Relaxed structures: HfTi3O8

One point defect at a time was put into HfTi3O8: O vacancy (site 8 of 8); Ti vacancy (site 3 of 3); H interstitial. The perfect cell has 24 atoms. Its lattice was held, and the atoms relaxed.

HfTi3O8 (Pm), relaxed in LDA (Quantum ESPRESSO):
{"group": "Pm", "cell": {"a": 5.978, "b": 3.75, "c": 9.098, "beta": 90.86}, "sites": [["Hf", "1b", 0.0061, 0.5, 0.3638], ["O", "1a", 0.0602, 0, 0.4316], ["O", "1a", 0.2449, 0, 0.7513], ["O", "1a", 0.5282, 0, 0.0763], ["O", "1a", 0.7502, 0, 0.7609], ["O", "1b", 0.2424, 0.5, 0.2174], ["O", "1b", 0.4824, 0.5, 0.9102], ["O", "1b", 0.726, 0.5, 0.2596], ["O", "1b", 0.9633, 0.5, 0.5927], ["Ti", "1a", 0.5007, 0, 0.8643], ["Ti", "1a", 0.9959, 0, 0.6459], ["Ti", "1b", 0.4998, 0.5, 0.126]]}

A neutral O vacancy (site 8 of 8) in HfTi3O8 (Pm), 24-atom cell, relaxed in LDA (Quantum ESPRESSO):
23
Lattice="-5.978 -3.7501 0.045 5.978 -3.7501 -0.045 -0.0675 -3.7501 9.0973" pbc="T T T"
O -2.898 -3.75 0.738
O 2.793 -3.75 0.684
Ti 2.95 -5.622 1.141
Ti -3.028 -5.628 1.186
O -1.588 -5.808 2.228
O 1.51 -5.799 2.194
O -4.468 -5.451 2.239
O 4.39 -5.442 2.183
Hf -0.029 -5.707 3.339
Hf -0.029 -1.793 3.339
O -0.031 -3.75 3.853
O -0.062 -9.331 5.386
O -0.062 -5.669 5.386
Ti -0.065 -3.75 5.831
Ti -0.068 -7.5 5.905
O -1.62 -7.5 6.825
O 1.491 -7.5 6.812
O -1.536 -3.75 6.841
O 1.405 -3.75 6.842
Ti 2.938 -7.5 7.825
Ti -3.051 -7.5 7.873
O -3.024 -5.624 8.323
O 2.955 -5.626 8.278

A neutral H interstitial in HfTi3O8 (Pm), 24-atom cell, relaxed in LDA (Quantum ESPRESSO):
25
Lattice="-5.978 -3.7501 0.045 5.978 -3.7501 -0.045 -0.0675 -3.7501 9.0973" pbc="T T T"
O -2.732 -3.7 0.7
O 3.095 -3.686 0.698
Ti -2.919 -5.552 1.148
Ti 3.031 -5.59 1.09
O 1.453 -5.643 1.876
O 1.467 -1.748 1.878
O 4.371 -5.557 2.31
O -1.622 -5.574 2.408
Hf 0.079 -1.811 3.25
Hf 0.091 -5.576 3.265
O 0.492 -3.685 3.847
O 0.399 -7.452 3.888
O -0.091 -5.551 5.347
O -0.221 -9.341 5.368
Ti -0.023 -7.441 5.837
Ti 0.087 -3.671 5.772
O -1.57 -7.307 6.743
H -1.577 -4.993 6.704
O -1.577 -3.988 6.753
O -4.529 -7.435 6.921
O 1.34 -7.436 6.987
Ti -2.963 -7.443 7.866
Ti 2.889 -7.43 7.896
O 3.135 -5.581 8.203
O -2.984 -5.563 8.286
